Computed properties of Cd4HgZnS6 (P3m1)

Cd4HgZnS6 was modelled from Cd4HgZnSe6 (P3m1; itself made from CdSe by substitution) by replacing Se by S.

The geometry is from PBEsol (GPAW, 550 eV cutoff) under symmetry constraints. Single-point runs followed with the hybrid HSE06 (VASP). Values from the machine-learned potential PET-OMAD-S follow a separate relaxation.

Computing times, on virtual CPUs of a shared Intel Xeon server
Method | k-points | One run
PBEsol (GPAW) | 6×6×1 | 2.6 min on 2 CPUs
B3LYP (VASP) | 4×4×1 | not given
HSE06 (VASP) | 4×4×1 | not given
PET-OMAD-S | n/a | under 1 s on 1 CPU
One run is the wall time to compute the 12-atom cell from scratch, at fixed geometry with those k-points, plus any analysis of its bands, orbitals and charges, which differs between methods.

Spin-orbit coupling is left out of the properties listed below, though the crystal holds Hg. The formation energy's elemental references include the S8 molecule.

Property | Method and value
Band gap (eV) | PBEsol gives 0.65, HSE06 gives 1.75
Formation energy (eV/atom) | PBEsol gives −0.583, PET-OMAD-S gives −0.573
Volume per atom (Å³) | PBEsol gives 23.86, PET-OMAD-S gives 23.90
Bulk modulus (GPa) | PBEsol gives 63, PET-OMAD-S gives 61
Shear modulus (GPa) | PBEsol gives 18, PET-OMAD-S gives 17

In PBEsol the gap is direct; the valence edge is mainly S p; the conduction edge is mainly S s and Cd s. The force field Stillinger-Weber disagrees on the shear modulus, giving 38 GPa.

At 0 K, PBEsol finds no imaginary vibration at the zone centre.

The crystal is trigonal, P3m1 (No. 156), with a = 4.064 Å, c = 20.022 Å. Its sites are Zn 1b (1/3, 2/3, 0.4990); S 1b (1/3, 2/3, 0.2969), 1a (0, 0, 0.1274), 1b (1/3, 2/3, 0.6150), 1a (0, 0, 0.4672), 1b (1/3, 2/3, 0.9580), 1a (0, 0, 0.7840); Cd 1b (1/3, 2/3, 0.1714), 1a (0, 0, 0.3412), 1a (0, 0, 0.6585), 1a (0, 0, 0.0018); Hg 1b (1/3, 2/3, 0.8315).